Relaxed structures: P

The amount of Sb in a sheet of strained P was varied, by putting it in place of one P atom in cells of 32, 16 and 8 atoms. In each cell the atoms relaxed at a fixed lattice.

Sb substituting for P in a sheet of P, under +0.8% of biaxial strain in its plane, 3.12% Sb, relaxed in PBE (Quantum ESPRESSO):
32
Lattice="-9.3199 -6.6514 0 9.3199 -6.6514 0 0 0 15.1618" pbc="T T F"
P -0.427 -11.652 6.508
P -1.9 -9.972 6.48
P 2.744 -9.997 6.458
P -5.099 -8.314 6.484
P -0.408 -8.314 6.473
P -1.9 -6.656 6.48
P -6.573 -6.64 6.509
P 2.744 -6.631 6.458
P -5.067 -4.992 6.524
P -0.427 -4.976 6.508
P 4.252 -4.985 6.524
P 2.747 -3.337 6.509
P 4.201 -8.314 6.566
P 7.379 -6.647 6.612
P -1.941 -3.33 6.612
P -0.461 -1.663 6.562
P 1.904 -9.985 8.546
P 1.904 -6.643 8.546
P 0.413 -11.64 8.61
P -2.749 -9.93 8.579
P -4.249 -8.314 8.573
P 0.429 -8.314 8.574
P -2.749 -6.698 8.579
P -7.411 -6.645 8.615
P -4.207 -5.046 8.638
P 0.413 -4.989 8.61
P 5.113 -4.931 8.638
P 1.909 -3.332 8.615
P 0.428 -1.663 8.636
P 6.686 -6.482 8.749
P -2.633 -3.495 8.749
Sb 4.934 -8.314 9.063

Sb substituting for P in a sheet of P, under +0.8% of biaxial strain in its plane, 6.25% Sb, relaxed in PBE (Quantum ESPRESSO):
16
Lattice="4.66 -6.6514 0 4.66 6.6514 0 0 0 15.1618" pbc="T T F"
P 2.739 -3.334 6.425
P 2.739 0.008 6.425
P 4.247 -4.983 6.504
P 4.202 -1.663 6.533
P 4.247 1.657 6.504
P 4.19 4.989 6.499
P 7.392 0.024 6.576
P 2.732 3.302 6.576
P 1.893 -0.025 8.51
P 6.553 3.35 8.51
P 5.106 -5.018 8.614
P 5.106 1.693 8.614
P 5.079 4.989 8.556
P 6.696 -3.487 8.711
P 6.696 0.162 8.711
Sb 4.942 -1.663 9.027

Sb substituting for P in a sheet of P, under +0.8% of biaxial strain in its plane, 12.5% Sb, relaxed in PBE (Quantum ESPRESSO):
8
Lattice="-4.66 -3.3257 0 4.66 -3.3257 0 0 0 15.1618" pbc="T T F"
P 2.728 -3.38 6.449
P -1.932 -3.271 6.449
P -0.507 -4.989 6.534
P -0.385 -1.663 6.474
P -2.648 -3.372 8.566
P 2.012 -3.279 8.566
P 0.538 -1.663 8.572
Sb 0.195 -4.989 9.038
